Relaxed structures: KAgCl3

In KAgCl3, one K atom in 6 was replaced by Na, Rb or Sr. All runs used one cell of 30 atoms, in which the atoms and the lattice relaxed.

KAgCl3 (C2/c), relaxed in r2SCAN (our DFT code):
{"group": "C2/c", "cell": {"a": 15.656, "b": 4.311, "c": 9.848, "beta": 122.31}, "sites": [["Ag", "4a", 0, 0, 0], ["Cl", "4e", 0, 0.0403, 0.25], ["Cl", "8f", 0.1483, 0.3065, 0.1176], ["K", "4d", 0.25, 0.25, 0.5]]}

KAgCl3 (C2/c), relaxed in SG4 (VASP) (doubtful: it relaxed to a cell whose proportions differ from the given one's by over 8%):
{"group": "C2/c", "cell": {"a": 15.399, "b": 4.599, "c": 9.717, "beta": 121.12}, "sites": [["Ag", "4a", 0, 0, 0], ["Cl", "4e", 0, 0.0527, 0.25], ["Cl", "8f", 0.1531, 0.2555, 0.114], ["K", "4d", 0.25, 0.25, 0.5]]}

KAgCl3 (C2/c), relaxed in r2SCAN+rVV10 (our DFT code):
{"group": "C2/c", "cell": {"a": 15.582, "b": 4.121, "c": 9.893, "beta": 124.15}, "sites": [["Ag", "4a", 0, 0, 0], ["Cl", "4e", 0, 0.0098, 0.25], ["Cl", "8f", 0.1442, 0.356, 0.1248], ["K", "4d", 0.25, 0.25, 0.5]]}

KAgCl3 (C2/c), relaxed in HISS (our DFT code):
{"group": "C2/c", "cell": {"a": 15.693, "b": 4.503, "c": 9.727, "beta": 120.84}, "sites": [["Ag", "4a", 0, 0, 0], ["Cl", "4e", 0, 0.0635, 0.25], ["Cl", "8f", 0.1512, 0.262, 0.1119], ["K", "4d", 0.25, 0.25, 0.5]]}

KAgCl3 (C2/c), relaxed in HSE06 (our DFT code):
{"group": "C2/c", "cell": {"a": 15.734, "b": 4.597, "c": 9.753, "beta": 120.74}, "sites": [["Ag", "4a", 0, 0, 0], ["Cl", "4e", 0, 0.0742, 0.25], ["Cl", "8f", 0.152, 0.2537, 0.1104], ["K", "4d", 0.25, 0.25, 0.5]]}

Na substituting for K in KAgCl3 (C2/c), 1 in 6, relaxed in r2SCAN (our DFT code):
30
Lattice="-5.0535 0.0076 8.3608 7.7187 -6.3813 -0.0379 7.8168 6.4861 0.0304" pbc="T T T"
Ag 7.816 -1.938 -0.013
Na 11.643 -0.994 -0.011
K 3.849 1.137 0.023
Ag 7.784 2.197 0.008
Cl 9.553 0.827 0.844
Cl 9.712 -3.023 0.91
Cl 1.793 -1.256 0.969
Cl 6.589 -2.248 2.113
Cl 6.582 1.938 2.138
Cl -1.135 -0.137 2.21
Cl 3.556 -3.506 3.133
Cl 11.382 -1.17 3.125
Cl 3.509 0.936 3.211
Ag 5.22 -2.152 4.145
Ag 5.196 -6.314 4.163
K 9.122 -3.076 4.178
K 1.349 -1.042 4.173
K 9.111 1.096 4.16
Ag 5.257 2.201 4.188
Cl 6.852 -0.81 5.213
Cl -0.859 1.422 5.213
Cl 7.005 3.465 5.165
Cl 3.833 -1.948 6.136
Cl 3.827 -6.218 6.195
Cl 3.932 2.463 6.238
Cl 0.905 -0.828 7.377
Cl 8.521 1.043 7.428
Cl 0.962 3.574 7.532
K 6.665 3.265 8.354
Ag 2.698 6.339 8.389

Na substituting for K in KAgCl3 (C2/c), 1 in 6, relaxed in PBEsol (our DFT code):
30
Lattice="-4.994 -0.0224 8.3056 7.5607 -6.4282 -0.0553 7.7067 6.5944 -0.004" pbc="T T T"
Ag 7.675 -1.93 -0.029
Na 11.438 -0.961 -0.049
K 3.789 1.181 -0.001
Ag 7.658 2.254 -0.021
Cl 9.396 0.928 0.845
Cl 9.566 -2.955 0.901
Cl 1.794 -1.184 0.966
Cl 6.443 -2.269 2.065
Cl 6.44 2.009 2.074
Cl 6.544 6.417 2.164
Cl 3.433 -3.466 3.116
Cl 11.119 -1.073 3.071
Cl 3.415 1.014 3.171
Ag 5.062 -6.377 4.113
K 8.943 -3.09 4.117
Ag 5.114 -2.161 4.099
K 1.308 -1.055 4.134
K 8.94 1.146 4.091
Ag 5.161 2.242 4.132
Cl 6.763 -0.87 5.137
Cl 6.907 3.471 5.092
Cl -0.818 1.356 5.151
Cl 3.733 -6.269 6.148
Cl 3.778 -1.933 6.1
Cl 3.882 2.475 6.189
Cl 0.821 -0.926 7.301
Cl 8.317 1.011 7.307
Cl 0.926 3.556 7.418
K 6.533 3.304 8.264
Ag 2.647 6.415 8.292

Na substituting for K in KAgCl3 (C2/c), 1 in 6, relaxed in HISS (our DFT code) (doubtful: the cells may differ in a second way, such as a distortion that only some of them made, so their differences needn't come from the stated change):
30
Lattice="-5.0394 -0.1008 8.4661 7.7008 -6.5851 0.0468 7.8315 6.7329 -0.0314" pbc="T T T"
Na 11.638 -0.999 0.018
K 3.833 1.22 0.01
Ag 7.788 2.294 -0.005
Ag 7.865 -1.867 0.056
Cl 9.631 1.006 0.843
Cl 9.833 -2.903 0.969
Cl 1.868 -1.161 0.973
Cl 6.555 -2.551 2.329
Cl 6.542 1.883 2.327
Cl 6.663 6.459 2.405
Cl 3.556 -3.577 3.234
Cl 11.399 -1.088 3.299
Cl 3.523 1.064 3.282
Ag 5.212 -2.291 4.2
K 1.352 -1.123 4.243
K 9.121 1.1 4.213
Ag 5.268 2.243 4.228
Ag 5.194 -6.541 4.334
K 9.116 -3.199 4.289
Cl 6.838 -1.011 5.203
Cl 7.014 3.422 5.173
Cl -0.851 1.331 5.252
Cl 3.873 -1.972 6.051
Cl 3.995 2.603 6.128
Cl 3.85 -6.281 6.205
Cl 0.837 -1.086 7.513
Cl 8.405 0.804 7.533
Cl 0.906 3.48 7.613
K 6.704 3.266 8.445
Ag 2.672 6.353 8.4

Rb substituting for K in KAgCl3 (C2/c), 1 in 6, relaxed in r2SCAN (our DFT code):
30
Lattice="-5.1784 0.041 8.3942 7.8517 -6.4772 -0.1068 7.8591 6.4885 -0.0296" pbc="T T T"
Ag 7.884 -6.414 -0.068
Rb 11.782 -1.072 -0.109
Ag 7.857 2.167 -0.055
K 3.956 1.073 -0.011
Cl 9.518 -3.556 0.858
Cl 1.719 -1.304 0.981
Cl 9.554 0.914 0.999
Cl 6.539 -2.327 1.986
Cl 6.51 2.073 2.006
Cl 6.578 6.358 2.098
Cl 3.549 -3.461 3.134
Cl 11.396 -1.296 3.166
Cl 3.544 0.87 3.185
K 9.169 -3.234 4.017
Ag 5.261 -2.138 4.088
Ag 5.267 2.187 4.142
K 1.338 -1.057 4.157
Ag -2.585 0.024 4.225
K 9.218 1.131 4.16
Cl 6.991 -0.807 5.01
Cl 6.991 3.504 5.099
Cl -0.873 1.347 5.179
Cl 3.988 -6.265 6.221
Cl 3.957 -1.984 6.186
Cl 4.025 2.301 6.278
Cl 0.956 -0.81 7.332
Cl 8.869 1.453 7.319
Cl 0.981 3.46 7.285
Ag 2.643 -2.178 8.275
K 6.579 3.301 8.294

Rb substituting for K in KAgCl3 (C2/c), 1 in 6, relaxed in PBEsol (our DFT code):
30
Lattice="-5.0689 0.0483 8.3342 7.7142 -6.6482 -0.0933 7.6853 6.616 -0.029" pbc="T T T"
Ag 7.756 -6.553 -0.053
Rb 11.552 -1.13 -0.097
Ag 7.695 2.195 -0.05
K 3.877 1.069 -0.011
Cl 9.372 -3.596 0.855
Cl 1.742 -1.215 0.971
Cl 9.443 1.037 0.97
Cl 6.417 -2.433 1.985
Cl 6.405 2.049 2.018
Cl 6.432 6.475 2.076
Cl 3.412 -3.419 3.117
Cl 11.102 -1.225 3.144
Cl 3.411 0.998 3.158
K 9.009 -3.336 4.015
Ag 5.166 -2.211 4.073
K 1.318 -1.089 4.131
K 9.026 1.126 4.125
Ag 5.16 2.219 4.117
Ag -2.53 0.032 4.189
Cl 6.933 -0.986 4.996
Cl -0.776 1.24 5.146
Cl 6.91 3.44 5.075
Cl 3.933 -6.393 6.184
Cl 3.889 -2.037 6.157
Cl 3.916 2.388 6.216
Cl 0.894 -0.963 7.291
Cl 8.663 1.385 7.285
Cl 0.878 3.4 7.264
Ag 2.594 -2.273 8.222
K 6.444 3.368 8.245

Rb substituting for K in KAgCl3 (C2/c), 1 in 6, relaxed in SG4 (VASP) (doubtful: it relaxed to a cell whose proportions differ from the given one's by over 8%):
30
Lattice="-5.014 0.0523 8.3372 7.7463 -6.9824 -0.0236 7.7029 6.9325 0.0348" pbc="T T T"
Ag 7.78 -6.897 0.011
Rb 11.591 -1.197 0.004
K 3.884 1.117 0.018
Ag 7.717 2.294 0.015
Cl 9.449 -3.655 0.916
Cl 1.787 -1.157 0.961
Cl 9.513 1.181 1.008
Cl 6.454 -2.609 2.053
Cl 6.448 2.085 2.09
Cl 6.459 6.741 2.137
Cl 3.411 -3.471 3.198
Cl 3.413 1.163 3.236
Cl 11.134 -1.175 3.291
K 9.081 -3.508 4.131
Ag 5.218 -2.33 4.141
K 1.359 -1.146 4.167
Ag -2.5 0.038 4.192
K 9.086 1.166 4.214
Ag 5.21 2.32 4.184
Cl 7.033 -1.167 5.053
Cl -0.693 1.18 5.135
Cl 7.008 3.478 5.132
Cl 3.962 -2.1 6.231
Cl 4.01 -6.665 6.256
Cl 3.973 2.556 6.278
Cl 0.931 -1.135 7.372
Cl 8.719 1.313 7.428
Cl 0.908 3.46 7.36
K -1.166 -3.409 8.316
Ag 2.684 -2.378 8.299

Rb substituting for K in KAgCl3 (C2/c), 1 in 6, relaxed in r2SCAN+rVV10 (our DFT code):
30
Lattice="-5.3114 0.0155 8.3611 7.799 -6.1671 -0.2452 7.8302 6.2089 -0.1901" pbc="T T T"
Rb 11.719 -1 -0.331
Ag 7.82 2.084 -0.208
K 3.9 1.007 -0.061
Ag 0.019 -0.01 0.055
Cl 9.399 -3.471 0.698
Cl 9.256 0.553 0.877
Cl 1.615 -1.472 1.01
Cl 6.44 -2.105 1.789
Cl 6.373 2.135 1.794
Cl -1.275 -0.026 2.168
Cl 3.574 -3.567 2.923
Cl 11.394 -1.403 2.88
Cl 3.516 0.672 3.023
K 9.027 -3.075 3.752
Ag 5.132 -2.064 3.888
K 9.101 1.09 3.947
Ag 5.164 2.091 3.972
K 1.249 -1.013 4.067
Ag -2.634 0.037 4.246
Cl 6.733 -0.581 4.819
Cl 6.813 3.51 4.921
Cl -1.076 1.54 5.211
Cl 3.773 -2 5.966
Cl 3.955 2.048 6.15
Cl -3.942 0.079 6.345
Cl 8.729 1.487 7.001
Cl 0.883 -0.554 7.124
Cl 1.073 3.63 7.067
Ag 2.479 -2.016 8.079
K -1.402 -3.033 8.195

Rb substituting for K in KAgCl3 (C2/c), 1 in 6, relaxed in HISS (our DFT code) (doubtful: the cells may differ in a second way, such as a distortion that only some of them made, so their differences needn't come from the stated change):
30
Lattice="-5.1306 -0.0114 8.5559 7.7935 -6.7998 -0.0581 7.8263 6.8431 -0.0478" pbc="T T T"
Rb 11.712 -1.104 -0.08
Ag 7.815 2.295 -0.051
Ag 7.796 -6.735 -0.009
K 3.87 1.014 0.156
Cl 9.635 -3.505 0.854
Cl 1.762 -1.27 0.939
Cl 9.597 1.296 1.016
Cl 6.538 2.038 1.865
Cl 6.494 -2.607 2.247
Cl 6.457 6.582 2.319
Cl 3.538 -3.492 3.27
Cl 11.223 -1.049 3.277
Cl 3.461 0.983 3.364
K 1.409 3.293 4.061
Ag 5.189 -6.759 4.249
Ag 5.279 -2.304 4.194
Ag 5.25 2.29 4.227
K 1.337 -1.132 4.251
K 9.091 1.286 4.393
Cl 7.07 -1.171 5.118
Cl 7.039 3.597 5.089
Cl -0.864 1.228 5.231
Cl 4.043 -2.003 6.134
Cl 3.973 -6.456 6.196
Cl 3.962 2.542 6.589
Cl 0.903 3.283 7.438
Cl 8.658 1.285 7.541
Cl 0.912 -0.993 7.562
K -1.196 -3.277 8.345
Ag 2.671 -2.328 8.452

Rb substituting for K in KAgCl3 (C2/c), 1 in 6, relaxed in HSE06 (our DFT code) (doubtful: the cells may differ in a second way, such as a distortion that only some of them made, so their differences needn't come from the stated change):
30
Lattice="-5.1128 -0.0074 8.5442 7.8188 -6.9373 -0.0281 7.8504 6.9789 -0.0138" pbc="T T T"
Ag 7.82 -6.879 0.014
Rb 11.749 -1.128 -0.033
Ag 7.84 2.34 -0.019
K 3.891 1.057 0.14
Cl 9.663 -3.551 0.882
Cl 1.788 -1.234 0.942
Cl 9.648 1.335 1.044
Cl 6.549 2.057 1.923
Cl 6.53 -2.654 2.245
Cl 6.503 6.688 2.317
Cl 3.535 -3.512 3.294
Cl 11.258 -1.063 3.336
Cl 3.471 1.062 3.385
K 1.41 3.383 4.093
Ag 5.308 -2.332 4.222
Ag 5.228 -6.912 4.271
K 1.358 -1.153 4.26
Ag 5.284 2.336 4.254
K 9.157 1.29 4.414
Cl 7.128 -1.202 5.143
Cl 7.096 3.611 5.122
Cl -0.819 1.206 5.227
Cl 4.005 -6.589 6.248
Cl 4.064 -2.015 6.19
Cl 4.018 2.616 6.584
Cl 0.919 3.338 7.463
Cl 0.929 -1.072 7.579
Cl 8.723 1.287 7.597
K -1.175 -3.363 8.381
Ag 2.715 -2.364 8.479

Sr substituting for K in KAgCl3 (C2/c), 1 in 6, spin-polarized, relaxed in r2SCAN (our DFT code):
30
Lattice="-5.1067 -0.1677 8.2794 7.687 -6.5544 0.0393 7.8984 6.7845 -0.1169" pbc="T T T"
Ag 7.828 2.338 -0.065
Ag 7.845 -2.027 0.026
Sr 11.671 -0.939 -0.045
K 3.888 1.085 -0.018
Cl 9.77 1.095 0.763
Cl 9.787 -3.123 0.92
Cl 1.759 -1.206 0.957
Cl 6.452 6.272 1.876
Cl 6.531 -2.589 2.045
Cl 6.581 1.776 2.046
Cl 11.212 -1.137 3.109
Cl 3.493 0.913 3.209
Cl 3.438 -3.501 3.267
K 9.131 1.229 4.025
Ag 5.259 -2.218 4.133
K 1.325 -1.138 4.133
Ag 12.977 0.172 4.057
Ag 5.275 2.254 4.075
K 1.418 3.28 4.125
Cl 7.056 3.596 4.941
Cl -0.787 1.225 4.999
Cl 7.024 -0.909 5.08
Cl 3.968 2.732 6.104
Cl 3.807 -6.242 6.261
Cl 4.097 -1.764 6.274
Cl 0.891 -1.07 7.31
Cl 8.449 1.077 7.269
Cl 0.779 3.414 7.387
Ag 10.391 -0.019 8.163
K -1.237 -3.361 8.284

Sr substituting for K in KAgCl3 (C2/c), 1 in 6, spin-polarized, relaxed in PBEsol (our DFT code):
30
Lattice="-5.0372 -0.2008 8.2457 7.5177 -6.5803 0.0249 7.7689 6.863 -0.1553" pbc="T T T"
Sr 11.444 -0.908 -0.083
Ag 7.685 2.382 -0.095
K 3.775 -3.22 0.016
Ag 7.685 -2.02 0.013
Cl 9.581 1.16 0.739
Cl 9.613 -3.07 0.909
Cl 1.765 -1.126 0.963
Cl 6.329 6.355 1.803
Cl 6.386 -2.543 2.024
Cl 6.453 1.875 1.996
Cl 10.968 -1.071 3.022
Cl 3.331 -3.48 3.24
Cl 3.413 0.967 3.151
Ag 12.716 0.207 3.972
K 8.949 1.263 3.977
Ag 5.167 2.282 4.028
Ag 5.135 -2.224 4.109
K 1.282 -1.15 4.105
K 1.384 3.3 4.078
Cl 6.92 3.596 4.904
Cl -0.767 1.18 4.97
Cl 6.882 -0.946 5.058
Cl 3.88 2.688 6.059
Cl 3.696 -6.337 6.212
Cl 4.005 -1.792 6.253
Cl 0.8 -1.174 7.248
Cl 8.237 1.053 7.171
Cl 0.753 3.403 7.316
Ag 10.166 0.003 8.067
K -1.211 0.92 8.195

Sr substituting for K in KAgCl3 (C2/c), 1 in 6, spin-polarized, relaxed in r2SCAN+rVV10 (our DFT code):
30
Lattice="-5.2195 -0.069 8.3487 7.7243 -6.3255 -0.1155 7.7718 6.3507 -0.2313" pbc="T T T"
Sr 11.618 -1.037 -0.25
Ag 7.756 2.125 -0.193
K 3.918 -3.023 -0.052
Ag 7.843 -1.999 -0.128
Cl 9.665 -3.278 0.747
Cl 9.581 0.757 0.667
Cl 1.593 -1.438 0.964
Cl 6.325 6.067 1.821
Cl 6.514 -2.346 1.933
Cl 6.502 1.825 1.951
Cl 11.196 -1.386 2.833
Cl 3.494 0.653 3.036
Cl 3.475 -3.525 3.085
Ag 12.837 0.007 3.841
K 8.995 1.064 3.878
Ag 5.18 -2.151 4.007
Ag 5.146 2.091 3.982
K 1.26 -1.085 4.097
K 1.297 3.117 4.085
Cl 6.798 3.529 4.927
Cl 6.821 -0.758 5.015
Cl -0.954 1.355 5.11
Cl 3.791 2.357 6.012
Cl 3.731 -6.148 6.146
Cl 3.967 -1.885 6.142
Cl 8.352 1.135 7.101
Cl 0.928 -0.731 7.231
Cl 0.711 3.424 7.296
Ag 2.449 6.18 8.092
K -1.397 0.854 8.247
